Trigonal Ba4ZnCdSn2 from first principles

Ba4ZnCdSn2 was derived from Ba4HgCdSn2 (R-3m; itself made from Ba2HgPb by substitution) by replacing Hg by Zn.

The DFT code relaxed the cell in PBE, with the DFT code's soft PAW datasets, plane waves to 420 eV, Gaussian smearing of 0.1 eV. A copy was also relaxed with the machine-learned potential SevenNet-0 and r2SCAN.

Computing times, on virtual CPUs of a shared Intel Xeon (Granite Rapids) server
Method | k-points | One run
PBE | 8×8×8 | 2.6 min on 1 CPU
r2SCAN | 8×8×8 | 3.3 min on 1 CPU
SevenNet-0 | n/a | under 1 s on 1 CPU
One run is the wall time to compute the 8-atom cell from scratch, at fixed geometry with those k-points, plus any analysis of its bands, orbitals and charges, which differs between methods.

Trigonal, R-3m (No. 166, hexagonal axes), with a = 5.972 Å, c = 29.255 Å
Cd 3a (0, 0, 0)
Sn 6c (0, 0, 0.2504)
Ba 6c (0, 0, 0.3766), 6c (0, 0, 0.1265)
Zn 3b (0, 0, 1/2)

Formation energy (eV/atom): PBE gives −0.510, SevenNet-0 gives −0.523, r2SCAN gives −0.575
Volume per atom (Å³): PBE gives 37.65, SevenNet-0 gives 37.99, r2SCAN gives 37.35
Bulk modulus (GPa): SevenNet-0 gives 20
Highest TO phonon at Γ (cm⁻¹): PBE gives 92, SevenNet-0 gives 62

It has no band gap in PBE.

At 0 K, PBE finds no imaginary vibration at the zone centre, though SevenNet-0 finds it unstable, with imaginary vibration in a supercell of 32 atoms (down to 26i cm⁻¹).